Relaxed structures: AlTaO4

Biaxial strain was applied to AlTaO4 in the (001) plane. Positive strain is tensile. The atoms and the rest of the lattice relaxed, so that the only stress is the imposed one.

AlTaO4 (C2/m), -1.5% biaxial strain in the (001) plane, relaxed in PBE (VASP):
{"group": "C2/m", "cell": {"a": 12.082, "b": 3.755, "c": 6.568, "beta": 107.49}, "sites": [["Al", "4i", 0.1997, 0, 0.8193], ["O", "4i", 0.058, 0, 0.8668], ["O", "4i", 0.1392, 0, 0.526], ["O", "4i", 0.1426, 0.5, 0.2041], ["O", "4i", 0.2364, 0.5, 0.8566], ["Ta", "4i", 0.1057, 0, 0.2366]]}

AlTaO4 (C2/m), -0.75% biaxial strain in the (001) plane, relaxed in PBE (VASP):
{"group": "C2/m", "cell": {"a": 12.174, "b": 3.783, "c": 6.54, "beta": 107.59}, "sites": [["Al", "4i", 0.2002, 0, 0.8198], ["O", "4i", 0.0577, 0, 0.8655], ["O", "4i", 0.14, 0, 0.5258], ["O", "4i", 0.1422, 0.5, 0.2041], ["O", "4i", 0.2372, 0.5, 0.8574], ["Ta", "4i", 0.1057, 0, 0.2347]]}

AlTaO4 (C2/m), +0.75% biaxial strain in the (001) plane, relaxed in PBE (VASP):
{"group": "C2/m", "cell": {"a": 12.358, "b": 3.841, "c": 6.49, "beta": 107.8}, "sites": [["Al", "4i", 0.2011, 0, 0.8205], ["O", "4i", 0.0569, 0, 0.8628], ["O", "4i", 0.1413, 0.5, 0.2034], ["O", "4i", 0.1417, 0, 0.5254], ["O", "4i", 0.2389, 0.5, 0.8588], ["Ta", "4i", 0.1055, 0, 0.2313]]}

AlTaO4 (C2/m), +1.5% biaxial strain in the (001) plane, relaxed in PBE (VASP):
{"group": "C2/m", "cell": {"a": 12.45, "b": 3.869, "c": 6.467, "beta": 107.91}, "sites": [["Al", "4i", 0.2016, 0, 0.8208], ["O", "4i", 0.0565, 0, 0.8616], ["O", "4i", 0.1409, 0.5, 0.203], ["O", "4i", 0.1425, 0, 0.5253], ["O", "4i", 0.2398, 0.5, 0.8595], ["Ta", "4i", 0.1054, 0, 0.2297]]}

AlTaO4 (C2/m), +1.5% biaxial strain in the (001) plane, other dimensions held, relaxed in PBE (VASP):
{"group": "C2/m", "cell": {"a": 12.45, "b": 3.869, "c": 6.523, "beta": 107.94}, "sites": [["Al", "4i", 0.201, 0, 0.8201], ["O", "4i", 0.0563, 0, 0.8619], ["O", "4i", 0.1413, 0.5, 0.2037], ["O", "4i", 0.1423, 0, 0.5244], ["O", "4i", 0.2398, 0.5, 0.8598], ["Ta", "4i", 0.1057, 0, 0.2308]]}
